Magnetic moments of Ho2Ni14Sn3 (R-3m)

The starting structure is that of Dy2Fe14Al3 (R-3m), with Dy replaced by Ho, Fe replaced by Ni, and Al replaced by Sn.

VASP relaxed the atoms and the lattice in PBE, with PBE PAW potentials (Ni_pv, Sn_d, Ho_3), a 520 eV cutoff, Gaussian smearing of 0.1 eV and 4×4×4 k-points along the computed cell's own vectors. The spins are collinear and spin–orbit coupling is left out, so no moment has an orbital part. An atom's moment is the part within a sphere round it, so the atoms' moments needn't add up to the cell's.

Computing times, on virtual CPUs of a shared server
Method | k-points | Work | Runs | Total CPU time
PBE (VASP) | 4×4×4 | 1 cell of 19 atoms, relaxed | 6 | 3.9 h
A total includes any relaxation, mostly from another method's geometry, and further runs for band edges, spin states, other properties or references, whose cells and meshes can differ.

The 4f electrons of Ho are frozen in the core, as in Ho³⁺, so no computed moment includes theirs. By Hund's rules the free ion has 10 μB, from spin and orbit together, and a crystal's field can lower that. The PBE formation energy is against the pure elements, each relaxed by the same method, and has no fitted corrections. In a test on known compounds, such values lay typically 0.05 eV per atom from measured enthalpies, and over 0.18 in one case of ten. It doesn't show whether the crystal is stable against other compounds.

The crystal is trigonal, R-3m (No. 166, hexagonal axes), with a = 8.577 Å, c = 12.664 Å. These and the sites are of the conventional cell, and the computed one has 19 atoms.

Element | Site | Position | Spin moment in PBE, without the 4f electrons of Ho (μB)
Ni | 18f | 0, 0.3165, 0 | 0.00
Ni | 18h | 0.0117, 0.5058, 0.1597 | 0.00
Ni | 6c | 0, 0, 0.0933 | 0.00
Sn | 9d | 0, 1/2, 1/2 | 0.00
Ho | 6c | 0, 0, 0.3526 | 0.00

Property | Method and value
Net spin moment of the 19-atom cell, without the 4f electrons of Ho | PBE gives 0.00 μB
Formation energy | PBE gives −0.212 eV/atom
Volume | PBE gives 14.16 Å³ per atom

In PBE the state given has no atom with a moment of 0.1 μB or more, and no gap or one of under 0.1 eV. Its spins started with sizes of 1.5 μB on Ni. The crystal was first relaxed from a start with parallel spins, and two other patterns of signs were then tried at that geometry. Both ended with much the same moments as the first. An order that wasn't tried may lie lower. The relaxation kept the symmetry of the atoms and their starting spins. Any distortions of under 0.02 Å were then averaged out.